Relaxed structures: NbVO4

A uniaxial stress strained NbVO4 along [001]. Positive strain is tensile. Indices refer to the conventional cell of the ordered crystal (Cmmm). On the tetragonal axes of the simpler crystal in which Nb and V aren't told apart, [001] is of the type <001>. The atoms and the rest of the lattice relaxed, so that the only stress is the imposed one.

NbVO4 (Cmmm), spin-polarized, relaxed in r2SCAN (VASP):
{"group": "Cmmm", "cell": {"a": 6.507, "b": 6.603, "c": 3.081}, "sites": [["Nb", "2a", 0, 0, 0], ["O", "4g", 0.1986, 0.5, 0], ["O", "4j", 0, 0.1961, 0.5], ["V", "2c", 0, 0.5, 0.5]]}

NbVO4 (Cmmm), +0.75% uniaxial strain along [001], spin-polarized, relaxed in PBEsol (VASP):
{"group": "Cmmm", "cell": {"a": 6.556, "b": 6.642, "c": 2.976}, "sites": [["Nb", "2a", 0, 0, 0], ["O", "4g", 0.1963, 0.5, 0], ["O", "4j", 0, 0.2023, 0.5], ["V", "2c", 0, 0.5, 0.5]]}

NbVO4 (Cmmm), +1.5% uniaxial strain along [001], spin-polarized, relaxed in r2SCAN (VASP):
{"group": "Cmmm", "cell": {"a": 6.519, "b": 6.617, "c": 3.064}, "sites": [["Nb", "2a", 0, 0, 0], ["O", "4g", 0.1989, 0.5, 0], ["O", "4j", 0, 0.1965, 0.5], ["V", "2c", 0, 0.5, 0.5]]}

NbVO4 (Cmmm), +1.5% uniaxial strain along [001], spin-polarized, relaxed in PBEsol (VASP):
{"group": "Cmmm", "cell": {"a": 6.54, "b": 6.625, "c": 2.998}, "sites": [["Nb", "2a", 0, 0, 0], ["O", "4g", 0.196, 0.5, 0], ["O", "4j", 0, 0.2013, 0.5], ["V", "2c", 0, 0.5, 0.5]]}

NbVO4 (Cmmm), +2.25% uniaxial strain along [001], spin-polarized, relaxed in r2SCAN (VASP):
{"group": "Cmmm", "cell": {"a": 6.504, "b": 6.599, "c": 3.086}, "sites": [["Nb", "2a", 0, 0, 0], ["O", "4g", 0.1985, 0.5, 0], ["O", "4j", 0, 0.196, 0.5], ["V", "2c", 0, 0.5, 0.5]]}

NbVO4 (Cmmm), +2.25% uniaxial strain along [001], spin-polarized, relaxed in PBEsol (VASP):
{"group": "Cmmm", "cell": {"a": 6.524, "b": 6.607, "c": 3.021}, "sites": [["Nb", "2a", 0, 0, 0], ["O", "4g", 0.1955, 0.5, 0], ["O", "4j", 0, 0.2003, 0.5], ["V", "2c", 0, 0.5, 0.5]]}

NbVO4 (Cmmm), +2.25% uniaxial strain along [001], other dimensions held, spin-polarized, relaxed in r2SCAN (VASP):
{"group": "Cmmm", "cell": {"a": 6.569, "b": 6.677, "c": 3.086}, "sites": [["Nb", "2a", 0, 0, 0], ["O", "4g", 0.1995, 0.5, 0], ["O", "4j", 0, 0.195, 0.5], ["V", "2c", 0, 0.5, 0.5]]}

NbVO4 (Cmmm), +2.25% uniaxial strain along [001], other dimensions held, spin-polarized, relaxed in PBEsol (VASP):
{"group": "Cmmm", "cell": {"a": 6.568, "b": 6.661, "c": 3.021}, "sites": [["Nb", "2a", 0, 0, 0], ["O", "4g", 0.1959, 0.5, 0], ["O", "4j", 0, 0.1997, 0.5], ["V", "2c", 0, 0.5, 0.5]]}
